Relaxed structures: AgCl

In AgCl, every Ag atom was replaced by Li, Na or K. Each began in the structure of AgCl, and the atoms and the lattice relaxed within its symmetry.

AgCl (Fm-3m), relaxed in PBE+D3 (Quantum ESPRESSO):
{"group": "Fm-3m", "cell": {"a": 5.529}, "sites": [["Ag", "4a", 0, 0, 0], ["Cl", "4b", 0, 0, 0.5]]}

AgCl (Fm-3m), relaxed in SCAN (VASP):
{"group": "Fm-3m", "cell": {"a": 5.524}, "sites": [["Ag", "4a", 0, 0, 0], ["Cl", "4b", 0, 0, 0.5]]}

LiCl (Fm-3m), relaxed in PBE+D3 (Quantum ESPRESSO):
{"group": "Fm-3m", "cell": {"a": 5.082}, "sites": [["Cl", "4b", 0, 0, 0.5], ["Li", "4a", 0, 0, 0]]}

LiCl (Fm-3m), relaxed in SCAN (VASP):
{"group": "Fm-3m", "cell": {"a": 5.066}, "sites": [["Cl", "4b", 0, 0, 0.5], ["Li", "4a", 0, 0, 0]]}

LiCl (Fm-3m), relaxed in PBEsol (SIESTA):
{"group": "Fm-3m", "cell": {"a": 5.089}, "sites": [["Cl", "4b", 0, 0, 0.5], ["Li", "4a", 0, 0, 0]]}

NaCl (Fm-3m), relaxed in PBE+D3 (Quantum ESPRESSO):
{"group": "Fm-3m", "cell": {"a": 5.66}, "sites": [["Cl", "4b", 0, 0, 0.5], ["Na", "4a", 0, 0, 0]]}

NaCl (Fm-3m), relaxed in PBEsol (SIESTA):
{"group": "Fm-3m", "cell": {"a": 5.618}, "sites": [["Cl", "4b", 0, 0, 0.5], ["Na", "4a", 0, 0, 0]]}

KCl (Fm-3m), relaxed in PBE+D3 (Quantum ESPRESSO):
{"group": "Fm-3m", "cell": {"a": 6.379}, "sites": [["Cl", "4b", 0, 0, 0.5], ["K", "4a", 0, 0, 0]]}

KCl (Fm-3m), relaxed in SCAN (VASP):
{"group": "Fm-3m", "cell": {"a": 6.261}, "sites": [["Cl", "4b", 0, 0, 0.5], ["K", "4a", 0, 0, 0]]}

NaCl (Fm-3m), held on the lattice of AgCl, relaxed in r2SCAN (VASP):
{"group": "Fm-3m", "cell": {"a": 5.542}, "sites": [["Cl", "4b", 0, 0, 0.5], ["Na", "4a", 0, 0, 0]]}

NaCl (Fm-3m), held on the lattice of AgCl, relaxed in PBE+D3 (Quantum ESPRESSO):
{"group": "Fm-3m", "cell": {"a": 5.529}, "sites": [["Cl", "4b", 0, 0, 0.5], ["Na", "4a", 0, 0, 0]]}

NaCl (Fm-3m), held on the lattice of AgCl, relaxed in SCAN (VASP):
{"group": "Fm-3m", "cell": {"a": 5.524}, "sites": [["Cl", "4b", 0, 0, 0.5], ["Na", "4a", 0, 0, 0]]}

NaCl (Fm-3m), held on the lattice of AgCl, relaxed in PBEsol (SIESTA):
{"group": "Fm-3m", "cell": {"a": 5.462}, "sites": [["Cl", "4b", 0, 0, 0.5], ["Na", "4a", 0, 0, 0]]}
